Relaxed structures: VAg8

In VAg8, the spins of the V atoms were started parallel, alternating in sign from one plane of V to the next, or absent. The atoms, the lattice and the sizes of the moments relaxed in each state.

VAg8 (I4/mmm), spins ferromagnetic, relaxed in PBEsol (VASP):
{"group": "I4/mmm", "cell": {"a": 8.578, "c": 4.05}, "sites": [["Ag", "8h", 0.1655, 0.1655, 0.5], ["Ag", "8i", 0, 0.3319, 0], ["V", "2a", 0, 0, 0]]}

VAg8 (I4/mmm), spins ferromagnetic, relaxed in BEEF-vdW (VASP):
{"group": "I4/mmm", "cell": {"a": 8.909, "c": 4.191}, "sites": [["Ag", "8h", 0.1657, 0.1657, 0.5], ["Ag", "8i", 0, 0.3316, 0], ["V", "2a", 0, 0, 0]]}

VAg8 (I4/mmm), spins alternating (001) planes, relaxed in PBEsol (VASP):
{"group": "I4/mmm", "cell": {"a": 8.558, "c": 4.07}, "sites": [["Ag", "8h", 0.1652, 0.1652, 0.5], ["Ag", "8i", 0, 0.3321, 0], ["V", "2a", 0, 0, 0]]}

VAg8 (started in I4/mmm), spins alternating (110) planes, relaxed in PBEsol (VASP):
{"group": "Fmmm", "cell": {"a": 4.06, "b": 12.101, "c": 12.14}, "sites": [["Ag", "8h", 0, 0.1655, 0.5], ["Ag", "8i", 0, 0, 0.3345], ["Ag", "16m", 0, 0.166, 0.166], ["V", "4a", 0, 0, 0]]}

VAg8 (started in I4/mmm), spins alternating (101) planes, relaxed in PBEsol (VASP):
{"group": "C2/m", "cell": {"a": 9.529, "b": 8.652, "c": 3.976, "beta": 114.65}, "sites": [["Ag", "4g", 0, 0.3321, 0], ["Ag", "4i", 0.1679, 0.5, 0.6671], ["Ag", "8j", 0.1652, 0.1651, 0.6655], ["V", "2a", 0, 0, 0]]}

VAg8 (I4/mmm), no spin, relaxed in PBEsol (VASP):
{"group": "I4/mmm", "cell": {"a": 8.709, "c": 3.877}, "sites": [["Ag", "8h", 0.1626, 0.1626, 0.5], ["Ag", "8i", 0, 0.3308, 0], ["V", "2a", 0, 0, 0]]}

VAg8 (I4/mmm), no spin, relaxed in BEEF-vdW (VASP):
{"group": "I4/mmm", "cell": {"a": 9.093, "c": 3.939}, "sites": [["Ag", "8h", 0.1617, 0.1617, 0.5], ["Ag", "8i", 0, 0.3305, 0], ["V", "2a", 0, 0, 0]]}
